Relaxed structures: LiNbO2

The amount of N in strained LiNbO2 was varied, by putting it in place of one O atom in cells of 32 and 8 atoms. In each cell the atoms and the lattice normal to the strained plane relaxed.

LiNbO2 (Cmcm), under -1% of biaxial strain in the (11-20) plane, relaxed in PBEsol (Quantum ESPRESSO):
{"group": "Cmcm", "cell": {"a": 2.903, "b": 4.958, "c": 10.285}, "sites": [["Li", "4a", 0, 0, 0], ["Nb", "4c", 0, 0.3344, 0.25], ["O", "8f", 0, 0.3319, 0.6222]]}

LiNbO2 (Cmcm), under -1% of biaxial strain in the (11-20) plane, relaxed in PBE (CP2K):
{"group": "Cmcm", "cell": {"a": 2.96, "b": 4.958, "c": 10.285}, "sites": [["Li", "4a", 0, 0, 0], ["Nb", "4c", 0, 0.335, 0.25], ["O", "8f", 0, 0.331, 0.6209]]}

N substituting for O in LiNbO2 (Cmcm), under -1% of biaxial strain in the (11-20) plane, 6.25% N, relaxed in PBEsol (Quantum ESPRESSO):
32
Lattice="0 4.9579 2.9219 0 4.9579 -2.9219 -10.2854 0 -2.9219" pbc="T T T"
O -9.011 4.117 -4.383
Nb -7.71 5.775 -4.383
O -9.011 1.642 -2.925
Nb -7.709 3.296 -2.921
O -3.868 3.321 -2.934
Li -5.133 4.955 -2.929
Li -0.036 4.974 -2.895
O -9.011 6.6 -2.919
O -6.401 6.599 -2.923
Nb -7.709 8.254 -2.923
O -3.866 0.828 -1.461
Li -5.12 2.479 -1.461
Li -0.002 2.479 -1.461
O -9.012 4.119 -1.461
O -6.4 4.118 -1.461
Nb -2.561 4.158 -1.461
Nb -7.708 5.774 -1.461
O -3.888 5.793 -1.461
N -1.338 5.794 -1.461
Li -5.133 7.444 -1.461
Li -0.033 7.418 -1.461
O -6.401 9.078 -1.461
Nb -2.56 1.652 0.02
O -3.868 3.321 0.012
O -1.269 3.316 0
Li -5.133 4.955 0.007
Li -0.036 4.974 -0.027
O -6.401 6.599 0.001
Nb -2.56 6.609 -0.02
O -1.269 8.274 0
Nb -2.566 4.142 1.461
O -1.27 5.797 1.461

N substituting for O in LiNbO2 (Cmcm), under -1% of biaxial strain in the (11-20) plane, 6.25% N, relaxed in PBE (CP2K):
32
Lattice="0 4.9579 2.979 0 4.9579 -2.979 -10.2854 0 -2.979" pbc="T T T"
O -9.026 4.112 -4.469
Nb -7.711 5.772 -4.469
O -9.026 1.637 -2.982
Nb -7.71 3.292 -2.978
O -3.882 3.325 -2.993
Li -5.133 4.954 -2.987
Li -0.034 4.972 -2.954
O -9.026 6.595 -2.976
O -6.388 6.594 -2.98
Nb -7.71 8.25 -2.98
O -3.878 0.836 -1.49
Li -5.119 2.48 -1.49
Li -0.003 2.479 -1.49
O -9.027 4.115 -1.49
O -6.388 4.113 -1.49
Nb -2.561 4.161 -1.49
Nb -7.709 5.771 -1.49
O -3.903 5.795 -1.49
N -1.33 5.797 -1.49
Li -5.132 7.445 -1.49
Li -0.03 7.426 -1.49
O -6.389 9.074 -1.49
Nb -2.559 1.654 0.024
O -3.882 3.325 0.014
O -1.253 3.32 0.001
Li -5.133 4.954 0.008
Li -0.034 4.972 -0.025
O -6.388 6.594 0.001
Nb -2.559 6.612 -0.024
O -1.253 8.278 -0.001
Nb -2.566 4.147 1.49
O -1.255 5.803 1.49

N substituting for O in LiNbO2 (Cmcm), under -1% of biaxial strain in the (11-20) plane, 25% N, spin-polarized, relaxed in PBEsol (Quantum ESPRESSO):
8
Lattice="0 -2.479 1.4819 0 2.479 1.4819 -10.2854 0 0" pbc="T T T"
Li -0.086 -2.424 1.482
O -8.967 -0.848 1.482
O -6.409 -0.85 1.482
Nb -2.526 -0.849 1.482
Nb -7.697 0.809 1.482
O -3.878 0.819 1.482
N -1.347 0.877 1.482
Li -5.089 2.467 1.482

N substituting for O in LiNbO2 (Cmcm), under -1% of biaxial strain in the (11-20) plane, 25% N, spin-polarized, relaxed in PBE (CP2K):
8
Lattice="0 -2.479 1.5104 0 2.479 1.5104 -10.2854 0 0" pbc="T T T"
Li -0.067 -2.423 1.51
O -6.397 -0.853 1.51
Nb -2.522 -0.852 1.51
O -8.99 -0.85 1.51
Nb -7.7 0.808 1.51
O -3.889 0.817 1.51
N -1.34 0.888 1.51
Li -5.095 2.465 1.51
